Tetragonal CoZn6Pd from first principles

This crystal was modelled from CoPt6Pd (P4/mmm) by replacing Pt by Zn.

Method
We optimised the atoms and lattice with plane-wave PBEsol in VASP, keeping the symmetry. For comparison we relaxed it with the machine-learned potential SevenNet-0.

Computing times, on virtual CPUs of a shared Intel Xeon server
Method | k-points | One run
PBEsol (VASP) | 10×10×5 | not given
TASK (VASP) | 10×10×5 | not given
TPSS (VASP) | 10×10×5 | not given
SevenNet-0 | n/a | under 1 s on 1 CPU
PBEsol+DMFT (w2dynamics) | 12×12×6 | 6.7 min on 8 CPUs
One run is the wall time to compute the 8-atom cell from scratch, at fixed geometry with those k-points, plus any analysis of its bands, orbitals and charges, which differs between methods. DMFT's k-points and times are for primitive cells, which can have fewer atoms, and one run covers its bands and all the iterations of its loop.

The properties listed below are for a state with no moment on Co. The density of states is a broadened average over interpolated bands, and can be 20% or more from the value at the Fermi level itself.

Structure
{"space_group": "P4/mmm (No. 123)", "abc_angstrom": [3.74, 3.74, 7.436], "angles": [90, 90, 90], "sites": [["Co", "1a", 0, 0, 0], ["Pd", "1b", 0, 0, 0.5], ["Zn", "1c", 0.5, 0.5, 0], ["Zn", "1d", 0.5, 0.5, 0.5], ["Zn", "4i", 0, 0.5, 0.2382]]}

Properties
Formation energy (eV/atom): PBEsol gives −0.196, SevenNet-0 gives −0.216
Volume per atom (Å³): PBEsol gives 13.00, SevenNet-0 gives 13.80
Bulk modulus (GPa): SevenNet-0 gives 119
Density of states at E_F (states/eV per atom): PBEsol gives 0.49

It has no band gap in PBEsol. Dynamical mean-field theory (PBEsol+DMFT in w2dynamics; U = 7.3 eV and J = 0.88 eV on Co d) describes the paramagnet at 600 K. Such results depend on U and J. The paramagnet is a Fermi liquid. It has a mass enhancement of 1.3 and no large unscreened d moment.

Stability
At 0 K, SevenNet-0 finds no imaginary vibration in a supercell of 32 atoms.